Crystal record: SrCaGaTaO6 (I-4)

This crystal was derived from Sr2GaTaO6 (I4/m) by replacing 50% of the Sr by Ca in an ordered pattern.

Method
We optimised the atoms and lattice with plane-wave PBEsol in VASP, keeping the symmetry. We then ran the hybrid PBE0@PBE (GPAW) on the result. For comparison we relaxed it with the machine-learned potential SevenNet-0 and LDA (GPAW).

Computing times, on virtual CPUs of a shared Intel Xeon server
Method | k-points | One run
PBEsol (VASP) | 6×6×6 | not given
LDA (GPAW) | 6×6×6 | 3.4 min on 2 CPUs
MS2 (GPAW) | 6×6×6 | 9.6 min on 6 CPUs
PBE0@PBE (GPAW) | 3×3×3 | 2.1 min on 2 CPUs
SevenNet-0 | n/a | under 1 s on 1 CPU
One run is the wall time to compute the 10-atom cell from scratch, at fixed geometry with those k-points, plus any analysis of its bands, orbitals and charges, which differs between methods.

A machine-learned potential finds that this structure, once disturbed, distorts and gains at least 8 meV per atom.

Structure
The crystal is tetragonal, I-4 (No. 82), with a = 5.478 Å, c = 7.908 Å. Its sites are O 8g (0.198, 0.698, 0.010), 4e (0, 0, 0.250); Ga 2a (0, 0, 0); Ca 2c (0, 1/2, 1/4); Sr 2d (1/2, 0, 1/4); Ta 2b (0, 0, 1/2). Ca has 8 O at 2.44 to 2.74 Å.

Properties
Property | Method and value
Band gap (eV) | PBEsol gives 4.24, PBE0@PBE gives 6.87, LDA gives 4.36
Formation energy (eV/atom) | PBEsol gives −2.869, SevenNet-0 gives −2.781
Volume per atom (Å³) | PBEsol gives 11.86, SevenNet-0 gives 12.28, LDA gives 11.58
Long-wavelength refractive index | PBEsol gives 2.14

In PBEsol the gap is nearly direct; the valence edge is mainly O p; the conduction edge is mainly Ta d.

Stability
At 0 K, PBEsol finds it unstable, with imaginary vibration at the zone centre (down to 88i cm⁻¹).